Relaxed structures: LiSr3IrO6

Biaxial strain was applied to LiSr3IrO6 in the (0001) plane. Positive strain is tensile. The atoms and the rest of the lattice relaxed, so that the only stress is the imposed one.

LiSr3IrO6 (R-3c), spin-polarized, relaxed in PBEsol (VASP):
{"group": "R-3c", "cell": {"a": 9.586, "c": 11.089}, "sites": [["Ir", "6b", 0, 0, 0], ["Li", "6a", 0, 0, 0.25], ["O", "36f", 0.0211, 0.1752, 0.3932], ["Sr", "18e", 0, 0.3595, 0.25]]}

LiSr3IrO6 (R-3c), -0.5% biaxial strain in the (0001) plane, spin-polarized, relaxed in PBEsol (VASP):
{"group": "R-3c", "cell": {"a": 9.538, "c": 11.125}, "sites": [["Ir", "6b", 0, 0, 0], ["Li", "6a", 0, 0, 0.25], ["O", "36f", 0.0209, 0.1755, 0.3932], ["Sr", "18e", 0, 0.3597, 0.25]]}

LiSr3IrO6 (R-3c), +0.5% biaxial strain in the (0001) plane, spin-polarized, relaxed in PBEsol (VASP):
{"group": "R-3c", "cell": {"a": 9.634, "c": 11.053}, "sites": [["Ir", "6b", 0, 0, 0], ["Li", "6a", 0, 0, 0.25], ["O", "36f", 0.0213, 0.175, 0.3932], ["Sr", "18e", 0, 0.3592, 0.25]]}

LiSr3IrO6 (R-3c), +1% biaxial strain in the (0001) plane, spin-polarized, relaxed in PBEsol (VASP):
{"group": "R-3c", "cell": {"a": 9.682, "c": 11.02}, "sites": [["Ir", "6b", 0, 0, 0], ["Li", "6a", 0, 0, 0.25], ["O", "36f", 0.0215, 0.1748, 0.3933], ["Sr", "18e", 0, 0.359, 0.25]]}

LiSr3IrO6 (R-3c), +1% biaxial strain in the (0001) plane, other dimensions held, spin-polarized, relaxed in PBEsol (VASP):
{"group": "R-3c", "cell": {"a": 9.682, "c": 11.089}, "sites": [["Ir", "6b", 0, 0, 0], ["Li", "6a", 0, 0, 0.25], ["O", "36f", 0.0213, 0.1747, 0.3937], ["Sr", "18e", 0, 0.3586, 0.25]]}
